Relaxed structures: RbKS3

A uniaxial stress strained RbKS3 along [001]. Positive strain is tensile. Indices refer to the conventional cell of the ordered crystal (Cmc21). The atoms and the rest of the lattice relaxed, so that the only stress is the imposed one.

RbKS3 (Cmc21), relaxed in LDA (CP2K):
{"group": "Cmc2_1", "cell": {"a": 7.241, "b": 9.822, "c": 7.213}, "sites": [["K", "4a", 0, 0.101, 0.385], ["Rb", "4a", 0, 0.4318, 0.1641], ["S", "4a", 0, 0.2075, 0.8348], ["S", "8b", 0.228, 0.1671, 0.0034]]}

RbKS3 (Cmc21), -3% uniaxial strain along [001], relaxed in PBEsol (VASP):
{"group": "Cmc2_1", "cell": {"a": 7.396, "b": 10.108, "c": 7.252}, "sites": [["K", "4a", 0, 0.1033, 0.3893], ["Rb", "4a", 0, 0.4279, 0.1586], ["S", "4a", 0, 0.2037, 0.8373], ["S", "8b", 0.2246, 0.1633, 0.0028]]}

RbKS3 (Cmc21), -3% uniaxial strain along [001], relaxed in LDA (CP2K):
{"group": "Cmc2_1", "cell": {"a": 7.271, "b": 9.925, "c": 6.997}, "sites": [["K", "4a", 0, 0.1018, 0.3887], ["Rb", "4a", 0, 0.4298, 0.1599], ["S", "4a", 0, 0.205, 0.8316], ["S", "8b", 0.2274, 0.1654, 0.0052]]}

RbKS3 (Cmc21), -1.5% uniaxial strain along [001], relaxed in PBEsol (VASP):
{"group": "Cmc2_1", "cell": {"a": 7.382, "b": 10.052, "c": 7.364}, "sites": [["K", "4a", 0, 0.1028, 0.3872], ["Rb", "4a", 0, 0.4292, 0.1608], ["S", "4a", 0, 0.2051, 0.839], ["S", "8b", 0.2249, 0.1643, 0.0019]]}

RbKS3 (Cmc21), -1.5% uniaxial strain along [001], relaxed in LDA (CP2K):
{"group": "Cmc2_1", "cell": {"a": 7.257, "b": 9.871, "c": 7.105}, "sites": [["K", "4a", 0, 0.1015, 0.3871], ["Rb", "4a", 0, 0.4308, 0.1621], ["S", "4a", 0, 0.2063, 0.8331], ["S", "8b", 0.2276, 0.1662, 0.0042]]}

RbKS3 (Cmc21), +1.5% uniaxial strain along [001], relaxed in PBEsol (VASP):
{"group": "Cmc2_1", "cell": {"a": 7.347, "b": 9.96, "c": 7.589}, "sites": [["K", "4a", 0, 0.1014, 0.3819], ["Rb", "4a", 0, 0.4312, 0.1644], ["S", "4a", 0, 0.208, 0.8431], ["S", "8b", 0.2259, 0.1661, 0.0007]]}

RbKS3 (Cmc21), +1.5% uniaxial strain along [001], relaxed in LDA (CP2K):
{"group": "Cmc2_1", "cell": {"a": 7.222, "b": 9.778, "c": 7.321}, "sites": [["K", "4a", 0, 0.1003, 0.3824], ["Rb", "4a", 0, 0.4327, 0.166], ["S", "4a", 0, 0.209, 0.8369], ["S", "8b", 0.2286, 0.168, 0.0027]]}

RbKS3 (Cmc21), +3% uniaxial strain along [001], relaxed in PBEsol (VASP) (doubtful):
{"group": "Cmc2_1", "cell": {"a": 7.328, "b": 9.915, "c": 7.701}, "sites": [["K", "4a", 0, 0.1006, 0.3786], ["Rb", "4a", 0, 0.4322, 0.1661], ["S", "4a", 0, 0.2098, 0.8455], ["S", "8b", 0.2267, 0.1671, 0.0002]]}

RbKS3 (Cmc21), +3% uniaxial strain along [001], relaxed in LDA (CP2K):
{"group": "Cmc2_1", "cell": {"a": 7.2, "b": 9.736, "c": 7.43}, "sites": [["K", "4a", 0, 0.0995, 0.3792], ["Rb", "4a", 0, 0.4336, 0.1679], ["S", "4a", 0, 0.2104, 0.8391], ["S", "8b", 0.2294, 0.169, 0.0022]]}

RbKS3 (Cmc21), +3% uniaxial strain along [001], other dimensions held, relaxed in PBEsol (VASP):
{"group": "Cmc2_1", "cell": {"a": 7.365, "b": 10.005, "c": 7.701}, "sites": [["K", "4a", 0, 0.1015, 0.381], ["Rb", "4a", 0, 0.4303, 0.164], ["S", "4a", 0, 0.2076, 0.8455], ["S", "8b", 0.2259, 0.1657, 0.0001]]}

RbKS3 (Cmc21), +3% uniaxial strain along [001], other dimensions held, relaxed in LDA (CP2K):
{"group": "Cmc2_1", "cell": {"a": 7.241, "b": 9.822, "c": 7.43}, "sites": [["K", "4a", 0, 0.1004, 0.3814], ["Rb", "4a", 0, 0.4321, 0.166], ["S", "4a", 0, 0.2087, 0.8393], ["S", "8b", 0.2286, 0.168, 0.002]]}
